Relaxed structures: Ag4SnSb

Films of Ag4SnSb with (110) faces were cut to different thicknesses. Each has the bulk's composition, and bare surfaces. Indices refer to the conventional cell of the ordered crystal (P4/mmm). The in-plane lattice was held at the bulk's, and all atoms relaxed.

Ag4SnSb (P4/mmm), relaxed in r2SCAN:
{"group": "P4/mmm", "cell": {"a": 3.78, "c": 8.567}, "sites": [["Ag", "2g", 0, 0, 0.3302], ["Ag", "2h", 0.5, 0.5, 0.1667], ["Sb", "1d", 0.5, 0.5, 0.5], ["Sn", "1a", 0, 0, 0]]}

Ag4SnSb (P4/mmm), relaxed in r2SCAN+D3(BJ):
{"group": "P4/mmm", "cell": {"a": 3.74, "c": 8.534}, "sites": [["Ag", "2g", 0, 0, 0.3301], ["Ag", "2h", 0.5, 0.5, 0.1669], ["Sb", "1d", 0.5, 0.5, 0.5], ["Sn", "1a", 0, 0, 0]]}

The (110) surface of Ag4SnSb (P4/mmm), 5.2 Å film, relaxed in r2SCAN:
12
Lattice="8.5667 0 0 0 5.3457 0 0 0 15.6154" pbc="T T F"
Sb 4.283 0 6.239
Sn 0 2.673 6.516
Ag 2.882 2.673 6.544
Ag 5.685 2.673 6.544
Ag 1.448 0 6.559
Ag 7.118 0 6.559
Sn 0 0 9.1
Ag 2.882 0 9.072
Ag 5.685 0 9.072
Ag 1.448 2.673 9.056
Ag 7.118 2.673 9.056
Sb 4.283 2.673 9.377

The (110) surface of Ag4SnSb (P4/mmm), 5.2 Å film, relaxed in PBEsol:
12
Lattice="8.5557 0 0 0 5.2328 0 0 0 15.6154" pbc="T T F"
Sb 4.278 0 6.302
Sn 0 2.616 6.507
Ag 1.436 0 6.565
Ag 7.119 0 6.565
Ag 2.875 2.616 6.589
Ag 5.681 2.616 6.589
Ag 2.875 0 9.027
Ag 5.681 0 9.027
Sn 0 0 9.108
Ag 1.436 2.616 9.05
Ag 7.119 2.616 9.05
Sb 4.278 2.616 9.314

The (110) surface of Ag4SnSb (P4/mmm), 5.2 Å film, relaxed in r2SCAN+D3(BJ):
12
Lattice="8.5341 0 0 0 5.2897 0 0 0 15.6154" pbc="T T F"
Sb 4.267 0 6.236
Sn 0 2.645 6.508
Ag 2.868 2.645 6.54
Ag 5.666 2.645 6.54
Ag 1.442 0 6.555
Ag 7.092 0 6.555
Sn 0 0 9.107
Ag 2.868 0 9.075
Ag 5.666 0 9.075
Ag 1.442 2.645 9.06
Ag 7.092 2.645 9.06
Sb 4.267 2.645 9.379

The (110) surface of Ag4SnSb (P4/mmm), 7.8 Å film, relaxed in r2SCAN:
18
Lattice="8.5667 0 0 0 5.3457 0 0 0 18.2309" pbc="T T F"
Sb 4.283 0 6.426
Sn 0 2.673 6.392
Ag 1.436 0 6.537
Ag 7.131 0 6.537
Ag 2.817 2.673 6.495
Ag 5.75 2.673 6.495
Sn 0 0 9.115
Ag 2.883 0 9.115
Ag 5.684 0 9.115
Ag 1.397 2.673 9.115
Sb 4.283 2.673 9.115
Ag 7.17 2.673 9.115
Ag 1.436 0 11.694
Ag 7.131 0 11.694
Ag 2.817 2.673 11.735
Ag 5.75 2.673 11.735
Sb 4.283 0 11.805
Sn 0 2.673 11.839

The (110) surface of Ag4SnSb (P4/mmm), 7.8 Å film, relaxed in PBEsol:
18
Lattice="8.5557 0 0 0 5.2328 0 0 0 18.2309" pbc="T T F"
Sn 0 2.616 6.426
Sb 4.278 0 6.47
Ag 1.438 0 6.586
Ag 7.118 0 6.586
Ag 2.814 2.616 6.554
Ag 5.741 2.616 6.554
Sn 0 0 9.115
Ag 2.881 0 9.115
Ag 5.675 0 9.115
Ag 1.397 2.616 9.115
Sb 4.278 2.616 9.115
Ag 7.159 2.616 9.115
Ag 1.438 0 11.645
Ag 7.118 0 11.645
Ag 2.814 2.616 11.677
Ag 5.741 2.616 11.677
Sb 4.278 0 11.761
Sn 0 2.616 11.805

The (110) surface of Ag4SnSb (P4/mmm), 7.8 Å film, relaxed in r2SCAN+D3(BJ):
18
Lattice="8.5341 0 0 0 5.2897 0 0 0 18.2309" pbc="T T F"
Sb 4.267 0 6.427
Sn 0 2.645 6.385
Ag 1.43 0 6.541
Ag 7.105 0 6.541
Ag 2.806 2.645 6.502
Ag 5.728 2.645 6.502
Sn 0 0 9.115
Ag 2.867 0 9.115
Ag 5.667 0 9.115
Ag 1.392 2.645 9.115
Sb 4.267 2.645 9.115
Ag 7.142 2.645 9.115
Ag 1.43 0 11.69
Ag 7.105 0 11.69
Ag 2.806 2.645 11.729
Ag 5.728 2.645 11.729
Sb 4.267 0 11.804
Sn 0 2.645 11.846

The (110) surface of Ag4SnSb (P4/mmm), 10.5 Å film, relaxed in r2SCAN:
24
Lattice="8.5667 0 0 0 5.3457 0 0 0 20.8463" pbc="T T F"
Sb 4.283 0 6.307
Ag 1.438 0 6.435
Ag 7.129 0 6.435
Sn 0 2.673 6.518
Ag 2.833 2.673 6.508
Ag 5.734 2.673 6.508
Sn 0 0 8.998
Ag 2.856 0 8.985
Ag 5.711 0 8.985
Ag 1.419 2.673 9.191
Sb 4.283 2.673 9.203
Ag 7.148 2.673 9.191
Sb 4.283 0 11.644
Ag 1.419 0 11.655
Ag 7.148 0 11.655
Sn 0 2.673 11.848
Ag 2.856 2.673 11.861
Ag 5.711 2.673 11.861
Sn 0 0 14.329
Ag 2.833 0 14.338
Ag 5.734 0 14.338
Ag 1.438 2.673 14.411
Ag 7.129 2.673 14.411
Sb 4.283 2.673 14.539

The (110) surface of Ag4SnSb (P4/mmm), 10.5 Å film, relaxed in r2SCAN+D3(BJ):
24
Lattice="8.5341 0 0 0 5.2897 0 0 0 20.8463" pbc="T T F"
Sb 4.267 0 6.31
Ag 1.43 0 6.444
Ag 7.104 0 6.444
Sn 0 2.645 6.519
Ag 2.821 2.645 6.536
Ag 5.713 2.645 6.536
Sn 0 0 9.012
Ag 2.843 0 8.984
Ag 5.691 0 8.984
Ag 1.415 2.645 9.203
Sb 4.267 2.645 9.217
Ag 7.12 2.645 9.203
Ag 1.415 0 11.643
Sb 4.267 0 11.63
Ag 7.12 0 11.643
Sn 0 2.645 11.834
Ag 2.843 2.645 11.862
Ag 5.691 2.645 11.862
Sn 0 0 14.328
Ag 2.821 0 14.31
Ag 5.713 0 14.31
Ag 1.43 2.645 14.403
Ag 7.104 2.645 14.403
Sb 4.267 2.645 14.537
